Relaxed structures: RbLaTa2O7

Biaxial strain was applied to RbLaTa2O7 in the (110) plane. Positive strain is tensile. Indices refer to the conventional cell of the ordered crystal (P4/mmm). The atoms and the rest of the lattice relaxed, so that the only stress is the imposed one.

RbLaTa2O7 (P4/mmm), unstable to distortion according to a learned potential, relaxed in r2SCAN (VASP):
{"group": "P4/mmm", "cell": {"a": 3.881, "c": 11.243}, "sites": [["La", "1c", 0.5, 0.5, 0], ["O", "1a", 0, 0, 0], ["O", "2g", 0, 0, 0.3628], ["O", "4i", 0, 0.5, 0.1651], ["Rb", "1d", 0.5, 0.5, 0.5], ["Ta", "2g", 0, 0, 0.2037]]}

RbLaTa2O7 (P4/mmm), +1% biaxial strain in the (110) plane, relaxed in r2SCAN (VASP):
{"group": "Cmmm", "cell": {"a": 5.456, "b": 5.543, "c": 11.356}, "sites": [["La", "2b", 0, 0.5, 0], ["O", "2a", 0, 0, 0], ["O", "4k", 0, 0, 0.3597], ["O", "8m", 0.25, 0.25, 0.1638], ["Rb", "2c", 0, 0.5, 0.5], ["Ta", "4k", 0, 0, 0.202]]}

RbLaTa2O7 (P4/mmm), +1% biaxial strain in the (110) plane, relaxed in PBEsol (VASP):
{"group": "Cmmm", "cell": {"a": 5.447, "b": 5.534, "c": 11.286}, "sites": [["La", "2b", 0, 0.5, 0], ["O", "2a", 0, 0, 0], ["O", "4k", 0, 0, 0.3595], ["O", "8m", 0.25, 0.25, 0.1622], ["Rb", "2c", 0, 0.5, 0.5], ["Ta", "4k", 0, 0, 0.2002]]}

RbLaTa2O7 (P4/mmm), +2% biaxial strain in the (110) plane, relaxed in r2SCAN (VASP):
{"group": "Cmmm", "cell": {"a": 5.426, "b": 5.598, "c": 11.468}, "sites": [["La", "2b", 0, 0.5, 0], ["O", "2a", 0, 0, 0], ["O", "4k", 0, 0, 0.3565], ["O", "8m", 0.25, 0.25, 0.1625], ["Rb", "2c", 0, 0.5, 0.5], ["Ta", "4k", 0, 0, 0.2002]]}

RbLaTa2O7 (P4/mmm), +2% biaxial strain in the (110) plane, relaxed in PBEsol (VASP):
{"group": "Cmmm", "cell": {"a": 5.417, "b": 5.589, "c": 11.398}, "sites": [["La", "2b", 0, 0.5, 0], ["O", "2a", 0, 0, 0], ["O", "4k", 0, 0, 0.3562], ["O", "8m", 0.25, 0.25, 0.1608], ["Rb", "2c", 0, 0.5, 0.5], ["Ta", "4k", 0, 0, 0.1983]]}

RbLaTa2O7 (P4/mmm), +3% biaxial strain in the (110) plane, relaxed in r2SCAN (VASP):
{"group": "Cmmm", "cell": {"a": 5.398, "b": 5.653, "c": 11.581}, "sites": [["La", "2b", 0, 0.5, 0], ["O", "2a", 0, 0, 0], ["O", "4k", 0, 0, 0.3532], ["O", "8m", 0.25, 0.25, 0.1611], ["Rb", "2c", 0, 0.5, 0.5], ["Ta", "4k", 0, 0, 0.1983]]}

RbLaTa2O7 (P4/mmm), +3% biaxial strain in the (110) plane, relaxed in PBEsol (VASP):
{"group": "Cmmm", "cell": {"a": 5.389, "b": 5.644, "c": 11.51}, "sites": [["La", "2b", 0, 0.5, 0], ["O", "2a", 0, 0, 0], ["O", "4k", 0, 0, 0.3528], ["O", "8m", 0.25, 0.25, 0.1595], ["Rb", "2c", 0, 0.5, 0.5], ["Ta", "4k", 0, 0, 0.1964]]}

RbLaTa2O7 (P4/mmm), +3% biaxial strain in the (110) plane, other dimensions held, relaxed in r2SCAN (VASP):
{"group": "Cmmm", "cell": {"a": 5.488, "b": 5.653, "c": 11.581}, "sites": [["La", "2b", 0, 0.5, 0], ["O", "2a", 0, 0, 0], ["O", "4k", 0, 0, 0.3506], ["O", "8m", 0.25, 0.25, 0.1599], ["Rb", "2c", 0, 0.5, 0.5], ["Ta", "4k", 0, 0, 0.1956]]}

RbLaTa2O7 (P4/mmm), +3% biaxial strain in the (110) plane, other dimensions held, relaxed in PBEsol (VASP):
{"group": "Cmmm", "cell": {"a": 5.479, "b": 5.644, "c": 11.51}, "sites": [["La", "2b", 0, 0.5, 0], ["O", "2a", 0, 0, 0], ["O", "4k", 0, 0, 0.3504], ["O", "8m", 0.25, 0.25, 0.1583], ["Rb", "2c", 0, 0.5, 0.5], ["Ta", "4k", 0, 0, 0.1939]]}
